Relaxed structures: HfSnSe2Te2

One point defect at a time was put into HfSnSe2Te2: Se vacancy (next to 1 Hf and 2 Sn); Sn-on-Te antisite (next to 2 Hf and 1 Sn). The perfect cell has 24 atoms. Its lattice was held, and the atoms relaxed.

HfSnSe2Te2 (Pm), relaxed in r2SCAN+D3(BJ) (VASP):
{"group": "Pm", "cell": {"a": 6.616, "b": 3.831, "c": 6.976, "beta": 90.36}, "sites": [["Hf", "1b", 0.0456, 0.5, 0.5025], ["Se", "1a", 0.2444, 0, 0.3338], ["Se", "1b", 0.2383, 0.5, 0.8355], ["Sn", "1a", 0.9872, 0, 0.9871], ["Te", "1a", 0.7428, 0, 0.6461], ["Te", "1b", 0.7416, 0.5, 0.1949]]}

A neutral Se vacancy (next to 1 Hf and 2 Sn) in HfSnSe2Te2 (Pm), 24-atom cell, relaxed in r2SCAN+D3(BJ) (VASP):
23
Lattice="-6.595 0 6.9549 6.6371 0 6.9973 -6.616 7.6618 -0.0212" pbc="T T T"
Se -4.938 5.742 1.245
Te -1.662 0.008 2.34
Te -1.662 3.823 2.34
Hf -6.371 5.805 3.428
Hf -0.348 1.915 3.961
Se -4.855 3.872 4.423
Se 1.431 0.087 4.705
Te -8.23 5.344 5.699
Te -1.613 6.149 5.72
Te -2.117 1.915 5.962
Sn -6.247 0.16 7.03
Sn -6.247 3.671 7.03
Sn -0.079 3.933 7.043
Sn -6.695 7.56 7.022
Se 1.562 1.915 7.981
Se -4.917 5.751 8.221
Te -1.664 0.055 9.515
Te -1.664 3.776 9.515
Hf 0.518 1.915 10.345
Hf -6.35 5.688 10.404
Se -4.834 7.621 11.399
Se -5.164 3.744 11.66
Te -1.799 1.915 12.071

A neutral Se vacancy (next to 1 Hf and 2 Sn) in HfSnSe2Te2 (Pm), 24-atom cell, relaxed in PBE+D3(BJ) (GPAW):
23
Lattice="-6.4175 0 6.9288 6.4859 0 6.9972 -6.4517 7.586 -0.0342" pbc="T T T"
Se -4.731 5.692 1.24
Te -1.69 0.005 2.31
Te -1.69 3.787 2.31
Hf -6.219 5.76 3.397
Hf -0.344 1.896 3.945
Se -4.661 3.847 4.409
Se 1.458 0.091 4.689
Te -8.076 5.251 5.66
Te -1.625 6.128 5.695
Te -2.123 1.896 5.954
Sn -6.036 0.187 7.004
Sn -6.036 3.606 7.004
Sn -0.072 3.909 7.034
Sn -6.524 7.47 7
Se 1.613 1.896 7.965
Se -4.696 5.687 8.203
Te -1.674 0.061 9.52
Te -1.674 3.732 9.52
Hf 0.54 1.896 10.316
Hf -6.185 5.619 10.36
Se -4.627 7.532 11.372
Se -4.959 3.702 11.618
Te -1.766 1.896 12.085

A neutral Sn-on-Te antisite (next to 2 Hf and 1 Sn) in HfSnSe2Te2 (Pm), 24-atom cell, relaxed in r2SCAN+D3(BJ) (VASP):
24
Lattice="-6.595 0 6.9549 6.6371 0 6.9973 -6.616 7.6618 -0.0212" pbc="T T T"
Se -5.045 5.835 1.071
Te -1.76 0 2.303
Te -1.636 3.924 2.385
Hf 0.199 1.866 3.332
Hf -6.417 5.796 3.311
Se -4.856 4.003 4.487
Se 1.513 0 4.608
Te -1.669 5.699 5.374
Te -1.604 1.56 5.72
Te -8.22 6.101 5.699
Sn 6.481 0 6.906
Sn 0.161 3.699 7.025
Sn -6.455 3.963 7.004
Sn -0.291 0 7.921
Se -5.024 1.827 8.047
Se -4.826 5.806 8.133
Se 1.79 1.856 8.154
Te -1.615 3.738 9.361
Sn -2.645 0 10.329
Hf 0.521 2.142 10.398
Hf -6.095 5.52 10.377
Se 1.552 0 11.497
Se -4.835 3.659 11.463
Te -1.648 1.963 12.35

A neutral Sn-on-Te antisite (next to 2 Hf and 1 Sn) in HfSnSe2Te2 (Pm), 24-atom cell, relaxed in PBE+D3(BJ) (GPAW):
24
Lattice="-6.4175 0 6.9288 6.4859 0 6.9972 -6.4517 7.586 -0.0342" pbc="T T T"
Se -4.824 5.799 1.09
Te -1.786 0 2.316
Te -1.665 3.88 2.362
Hf 0.191 1.851 3.33
Hf -6.261 5.735 3.296
Se -4.67 3.952 4.469
Se 1.461 0 4.699
Te -1.666 5.62 5.373
Te -1.631 1.556 5.699
Te -8.083 6.03 5.665
Sn 6.332 0 6.924
Sn 0.193 3.681 6.997
Sn -6.258 3.905 6.963
Sn -0.245 0 7.891
Se -4.789 1.787 8.053
Se 1.848 1.842 8.131
Se -4.604 5.744 8.097
Te -1.631 3.706 9.325
Sn -2.592 0 10.228
Hf -5.943 5.478 10.325
Hf 0.509 2.108 10.359
Se -4.636 3.634 11.432
Se 1.593 0 11.477
Te -1.632 1.966 12.336
